Orthorhombic Ag2Te3 from first principles

Ag2Te3 was derived from Ag2S3 (Fdd2) by replacing S by Te.

Structure relaxed by PBEsol in the program VASP. Relaxed separately: the machine-learned potential MACE-MPA-0 and r2SCAN (VASP).

Computing times, on virtual CPUs of a shared Intel Xeon server
Method | k-points | One run
PBEsol (VASP) | 7×7×7 | 3.1 min on 2 CPUs
r2SCAN (VASP) | 7×7×7 | 2.7 min on 6 CPUs
HSE06 (VASP) | 8×8×8 | 2.7 h on 16 CPUs
MACE-MPA-0 | n/a | under 1 s on 1 CPU
One run is the wall time to compute the 10-atom cell from scratch, at fixed geometry with those k-points, plus any analysis of its bands, orbitals and charges, which differs between methods. HSE06 (VASP) takes its exact exchange from every second k-point along each axis.

Spin-orbit coupling is left out of the properties listed below, though the crystal holds Te. The density of states is a broadened average over interpolated bands, and can be 20% or more from the value at the Fermi level itself.

data_Ag2Te3
_symmetry_space_group_name_H-M 'Fdd2'
_symmetry_Int_Tables_number 43
_cell_length_a 13.756
_cell_length_b 18.875
_cell_length_c 4.434
_cell_angle_alpha 90
_cell_angle_beta 90
_cell_angle_gamma 90
loop_
_atom_site_label
_atom_site_fract_x
_atom_site_fract_y
_atom_site_fract_z
Te1 0 0 0.57
Te2 0.1298 0.1731 0.2368
Ag1 0.1972 0.0317 0.3283

Property | Method and value
Band gap (eV) | PBEsol gives 0.00, r2SCAN gives 0.10
Formation energy (eV/atom) | PBEsol gives 0.050, MACE-MPA-0 gives −0.019
Volume per atom (Å³) | PBEsol gives 28.78, MACE-MPA-0 gives 31.96, r2SCAN gives 31.07
Bulk modulus (GPa) | PBEsol gives 39, MACE-MPA-0 gives 24, r2SCAN gives 25
Density of states at E_F (states/eV per atom) | PBEsol gives 0.12
Shear modulus (GPa) | PBEsol gives 9, MACE-MPA-0 gives 6, r2SCAN gives 9
Debye temperature from elasticity (K) | PBEsol gives 127, MACE-MPA-0 gives 105, r2SCAN gives 126

It has no band gap in PBEsol, and the states at the Fermi level are mainly Te p. Local-orbital LDA in the program SIESTA has no result, as it relaxes the crystal to another structure. MS1 in the program VASP has no result, as its relaxation didn't settle in 14 steps.

At 0 K, PBEsol finds no imaginary vibration at the zone centre. In PBEsol it is unstable against its elements.